Relaxed structures: PtAl

The amount of Si in PtAl was varied, by putting it in place of one Pt atom in cells of 64, 32 and 16 atoms. In each cell the atoms and the lattice relaxed.

PtAl (P213), relaxed in LDA (VASP):
{"group": "P2_13", "cell": {"a": 4.845}, "sites": [["Al", "4a", 0.1559, 0.6559, 0.8441], ["Pt", "4a", 0.1542, 0.8458, 0.3458]]}

PtAl (P213), relaxed in HSE03 (our DFT code):
{"group": "P2_13", "cell": {"a": 4.875}, "sites": [["Al", "4a", 0.1561, 0.6561, 0.8439], ["Pt", "4a", 0.153, 0.847, 0.347]]}

Si substituting for Pt in PtAl (P213), 3.12% Si, relaxed in r2SCAN (our DFT code):
{"group": "R3", "cell": {"a": 13.823, "c": 16.903}, "sites": [["Al", "3a", 0, 0, 0.2905], ["Al", "3a", 0, 0, 0.7965], ["Al", "9b", 0.0004, 0.4989, 0.7969], ["Al", "9b", 0.0501, 0.6986, 0.4016], ["Al", "9b", 0.0517, 0.1975, 0.9006], ["Al", "9b", 0.052, 0.6981, 0.9018], ["Al", "9b", 0.0552, 0.2081, 0.399], ["Al", "9b", 0.1352, 0.0212, 0.067], ["Al", "9b", 0.1409, 0.021, 0.5721], ["Al", "9b", 0.1464, 0.4482, 0.9011], ["Al", "9b", 0.1464, 0.4494, 0.4018], ["Al", "9b", 0.1662, 0.8312, 0.6302], ["Pt", "3a", 0, 0, 0.9524], ["Pt", "9b", 0.0006, 0.5027, 0.9528], ["Pt", "9b", 0.0197, 0.3846, 0.1824], ["Pt", "9b", 0.0205, 0.884, 0.1816], ["Pt", "9b", 0.0211, 0.8844, 0.682], ["Pt", "9b", 0.0232, 0.3858, 0.6815], ["Pt", "9b", 0.0315, 0.82, 0.5152], ["Pt", "9b", 0.0327, 0.8124, 0.0154], ["Pt", "9b", 0.1654, 0.832, 0.7866], ["Pt", "9b", 0.1864, 0.7179, 0.5153], ["Pt", "9b", 0.1899, 0.1377, 0.3537], ["Si", "3a", 0, 0, 0.4447]]}

Si substituting for Pt in PtAl (P213), 3.12% Si, relaxed in PBEsol (our DFT code):
{"group": "R3", "cell": {"a": 13.797, "c": 16.864}, "sites": [["Al", "3a", 0, 0, 0.2913], ["Al", "3a", 0, 0, 0.7964], ["Al", "9b", 0.0003, 0.4988, 0.7969], ["Al", "9b", 0.0501, 0.6984, 0.4016], ["Al", "9b", 0.0516, 0.1974, 0.9006], ["Al", "9b", 0.0521, 0.6984, 0.9018], ["Al", "9b", 0.055, 0.2075, 0.3989], ["Al", "9b", 0.1351, 0.0212, 0.0671], ["Al", "9b", 0.1406, 0.021, 0.5719], ["Al", "9b", 0.1463, 0.4482, 0.9011], ["Al", "9b", 0.1464, 0.4494, 0.4016], ["Al", "9b", 0.1662, 0.8311, 0.6302], ["Pt", "3a", 0, 0, 0.952], ["Pt", "9b", 0.0006, 0.5027, 0.9524], ["Pt", "9b", 0.0191, 0.3845, 0.1824], ["Pt", "9b", 0.02, 0.8838, 0.1819], ["Pt", "9b", 0.0206, 0.884, 0.6822], ["Pt", "9b", 0.0227, 0.3855, 0.6816], ["Pt", "9b", 0.0317, 0.8199, 0.5153], ["Pt", "9b", 0.0329, 0.8132, 0.0156], ["Pt", "9b", 0.1655, 0.8322, 0.7861], ["Pt", "9b", 0.1859, 0.7175, 0.5154], ["Pt", "9b", 0.191, 0.1391, 0.3534], ["Si", "3a", 0, 0, 0.4461]]}

Si substituting for Pt in PtAl (P213), 3.12% Si, relaxed in r2SCAN+SOC (our DFT code):
{"group": "R3", "cell": {"a": 13.812, "c": 16.89}, "sites": [["Al", "3a", 0, 0, 0.2904], ["Al", "3a", 0, 0, 0.7965], ["Al", "9b", 0.0003, 0.4987, 0.797], ["Al", "9b", 0.0501, 0.6986, 0.4015], ["Al", "9b", 0.0516, 0.1975, 0.9006], ["Al", "9b", 0.0519, 0.6981, 0.9018], ["Al", "9b", 0.0552, 0.2082, 0.399], ["Al", "9b", 0.1351, 0.0212, 0.067], ["Al", "9b", 0.1409, 0.021, 0.572], ["Al", "9b", 0.1465, 0.4483, 0.9012], ["Al", "9b", 0.1465, 0.4495, 0.4017], ["Al", "9b", 0.1662, 0.8311, 0.6303], ["Pt", "3a", 0, 0, 0.9523], ["Pt", "9b", 0.0007, 0.5027, 0.9527], ["Pt", "9b", 0.0194, 0.3845, 0.1824], ["Pt", "9b", 0.0204, 0.8839, 0.1817], ["Pt", "9b", 0.021, 0.8843, 0.682], ["Pt", "9b", 0.0232, 0.3858, 0.6816], ["Pt", "9b", 0.0316, 0.8202, 0.5153], ["Pt", "9b", 0.0329, 0.8125, 0.0155], ["Pt", "9b", 0.1654, 0.832, 0.7865], ["Pt", "9b", 0.1863, 0.7178, 0.5153], ["Pt", "9b", 0.1897, 0.1377, 0.3539], ["Si", "3a", 0, 0, 0.4443]]}

Si substituting for Pt in PtAl (P213), 3.12% Si, relaxed in HSE06 (our DFT code):
{"group": "R3", "cell": {"a": 13.805, "c": 16.883}, "sites": [["Al", "3a", 0, 0, 0.2906], ["Al", "3a", 0, 0, 0.7964], ["Al", "9b", 0.0006, 0.4989, 0.7968], ["Al", "9b", 0.0501, 0.6983, 0.4016], ["Al", "9b", 0.0516, 0.1974, 0.9006], ["Al", "9b", 0.0525, 0.6984, 0.9018], ["Al", "9b", 0.0554, 0.2084, 0.3988], ["Al", "9b", 0.1352, 0.0214, 0.067], ["Al", "9b", 0.1411, 0.0212, 0.5725], ["Al", "9b", 0.1461, 0.4482, 0.9011], ["Al", "9b", 0.1463, 0.4495, 0.4019], ["Al", "9b", 0.1662, 0.8311, 0.6301], ["Pt", "3a", 0, 0, 0.9513], ["Pt", "9b", 0.0007, 0.503, 0.9518], ["Pt", "9b", 0.0186, 0.3842, 0.1826], ["Pt", "9b", 0.019, 0.8834, 0.182], ["Pt", "9b", 0.0198, 0.8836, 0.6824], ["Pt", "9b", 0.0219, 0.3851, 0.6817], ["Pt", "9b", 0.0324, 0.8217, 0.5154], ["Pt", "9b", 0.0334, 0.8137, 0.0157], ["Pt", "9b", 0.1656, 0.8322, 0.7855], ["Pt", "9b", 0.1849, 0.7171, 0.5157], ["Pt", "9b", 0.1905, 0.139, 0.354], ["Si", "3a", 0, 0, 0.4447]]}

Si substituting for Pt in PtAl (P213), 6.25% Si, relaxed in r2SCAN (our DFT code):
{"group": "R3", "cell": {"a": 13.859, "c": 8.444}, "sites": [["Al", "3a", 0, 0, 0.9213], ["Al", "9b", 0.0503, 0.3514, 0.695], ["Al", "9b", 0.0556, 0.8482, 0.7017], ["Al", "9b", 0.1389, 0.1172, 0.36], ["Al", "9b", 0.1468, 0.697, 0.6966], ["Al", "9b", 0.1675, 0.3353, 0.2389], ["Pt", "9b", 0.0003, 0.497, 0.593], ["Pt", "9b", 0.0215, 0.1385, 0.1383], ["Pt", "9b", 0.023, 0.6374, 0.1362], ["Pt", "9b", 0.0334, 0.2174, 0.4689], ["Pt", "9b", 0.1889, 0.0523, 0.793], ["Si", "3a", 0, 0, 0.614]]}

Si substituting for Pt in PtAl (P213), 6.25% Si, relaxed in PBEsol (our DFT code):
{"group": "R3", "cell": {"a": 13.834, "c": 8.422}, "sites": [["Al", "3a", 0, 0, 0.9192], ["Al", "9b", 0.0504, 0.3515, 0.695], ["Al", "9b", 0.0552, 0.8487, 0.7021], ["Al", "9b", 0.139, 0.1175, 0.3594], ["Al", "9b", 0.1467, 0.697, 0.6969], ["Al", "9b", 0.1675, 0.3354, 0.2393], ["Pt", "9b", 0.0002, 0.4971, 0.5942], ["Pt", "9b", 0.0209, 0.1383, 0.1374], ["Pt", "9b", 0.0222, 0.637, 0.1362], ["Pt", "9b", 0.0335, 0.2165, 0.4688], ["Pt", "9b", 0.1905, 0.0521, 0.794], ["Si", "3a", 0, 0, 0.6106]]}

Si substituting for Pt in PtAl (P213), 6.25% Si, relaxed in r2SCAN+SOC (our DFT code):
{"group": "R3", "cell": {"a": 13.849, "c": 8.436}, "sites": [["Al", "3a", 0, 0, 0.9223], ["Al", "9b", 0.0504, 0.3514, 0.6948], ["Al", "9b", 0.0556, 0.848, 0.7016], ["Al", "9b", 0.1387, 0.117, 0.3606], ["Al", "9b", 0.1469, 0.6969, 0.6965], ["Al", "9b", 0.1675, 0.3355, 0.2386], ["Pt", "9b", 0.0002, 0.497, 0.5932], ["Pt", "9b", 0.0213, 0.1385, 0.1387], ["Pt", "9b", 0.0228, 0.6373, 0.1361], ["Pt", "9b", 0.0338, 0.2177, 0.4685], ["Pt", "9b", 0.1884, 0.052, 0.792], ["Si", "3a", 0, 0, 0.6161]]}

Si substituting for Pt in PtAl (P213), 6.25% Si, relaxed in HSE06 (our DFT code):
{"group": "R3", "cell": {"a": 13.843, "c": 8.436}, "sites": [["Al", "3a", 0, 0, 0.4232], ["Al", "9b", 0.051, 0.3517, 0.1943], ["Al", "9b", 0.0558, 0.8477, 0.202], ["Al", "9b", 0.1388, 0.1168, 0.8606], ["Al", "9b", 0.1468, 0.6966, 0.1962], ["Al", "9b", 0.1675, 0.3356, 0.7387], ["Pt", "9b", 0.0003, 0.497, 0.0949], ["Pt", "9b", 0.02, 0.1381, 0.6383], ["Pt", "9b", 0.0222, 0.637, 0.6362], ["Pt", "9b", 0.0351, 0.2182, 0.9676], ["Pt", "9b", 0.1887, 0.0514, 0.2905], ["Si", "3a", 0, 0, 0.1188]]}

Si substituting for Pt in PtAl (P213), 12.5% Si, relaxed in r2SCAN (our DFT code):
{"group": "R3", "cell": {"a": 6.998, "c": 16.718}, "sites": [["Al", "3a", 0, 0, 0.2887], ["Al", "3a", 0, 0, 0.7956], ["Al", "9b", 0.0207, 0.7711, 0.0676], ["Al", "9b", 0.0414, 0.7583, 0.5712], ["Pt", "3a", 0, 0, 0.9534], ["Pt", "9b", 0.0827, 0.3908, 0.848], ["Pt", "9b", 0.1087, 0.3727, 0.3522], ["Si", "3a", 0, 0, 0.4454]]}

Si substituting for Pt in PtAl (P213), 12.5% Si, relaxed in PBEsol (our DFT code):
{"group": "R3", "cell": {"a": 6.985, "c": 16.677}, "sites": [["Al", "3a", 0, 0, 0.2897], ["Al", "3a", 0, 0, 0.7953], ["Al", "9b", 0.0224, 0.7712, 0.0673], ["Al", "9b", 0.0415, 0.7597, 0.5712], ["Pt", "3a", 0, 0, 0.9526], ["Pt", "9b", 0.0841, 0.3919, 0.8482], ["Pt", "9b", 0.1068, 0.3749, 0.3521], ["Si", "3a", 0, 0, 0.4462]]}

Si substituting for Pt in PtAl (P213), 12.5% Si, relaxed in LDA (VASP):
{"group": "R3", "cell": {"a": 6.954, "c": 16.592}, "sites": [["Al", "3a", 0, 0, 0.2893], ["Al", "3a", 0, 0, 0.7952], ["Al", "9b", 0.0221, 0.7715, 0.0673], ["Al", "9b", 0.0416, 0.7594, 0.5714], ["Pt", "3a", 0, 0, 0.9527], ["Pt", "9b", 0.0837, 0.3915, 0.8481], ["Pt", "9b", 0.1072, 0.3743, 0.3521], ["Si", "3a", 0, 0, 0.4461]]}

Si substituting for Pt in PtAl (P213), 12.5% Si, relaxed in r2SCAN+SOC (our DFT code):
{"group": "R3", "cell": {"a": 6.998, "c": 16.685}, "sites": [["Al", "3a", 0, 0, 0.2883], ["Al", "3a", 0, 0, 0.7955], ["Al", "9b", 0.0202, 0.7711, 0.0675], ["Al", "9b", 0.0412, 0.758, 0.5713], ["Pt", "3a", 0, 0, 0.9532], ["Pt", "9b", 0.0816, 0.3903, 0.848], ["Pt", "9b", 0.1084, 0.3718, 0.3525], ["Si", "3a", 0, 0, 0.4449]]}

Si substituting for Pt in PtAl (P213), 12.5% Si, relaxed in HSE03 (our DFT code):
{"group": "R3", "cell": {"a": 6.996, "c": 16.713}, "sites": [["Al", "3a", 0, 0, 0.289], ["Al", "3a", 0, 0, 0.7955], ["Al", "9b", 0.0205, 0.7713, 0.0673], ["Al", "9b", 0.0417, 0.7596, 0.5714], ["Pt", "3a", 0, 0, 0.9525], ["Pt", "9b", 0.0836, 0.3927, 0.8482], ["Pt", "9b", 0.1077, 0.3733, 0.3525], ["Si", "3a", 0, 0, 0.445]]}

Si substituting for Pt in PtAl (P213), 12.5% Si, relaxed in HSE06 (our DFT code):
{"group": "R3", "cell": {"a": 6.99, "c": 16.701}, "sites": [["Al", "3a", 0, 0, 0.2889], ["Al", "3a", 0, 0, 0.7955], ["Al", "9b", 0.0203, 0.7713, 0.0673], ["Al", "9b", 0.0417, 0.7597, 0.5714], ["Pt", "3a", 0, 0, 0.9523], ["Pt", "9b", 0.0836, 0.3929, 0.8482], ["Pt", "9b", 0.1075, 0.3732, 0.3526], ["Si", "3a", 0, 0, 0.4448]]}
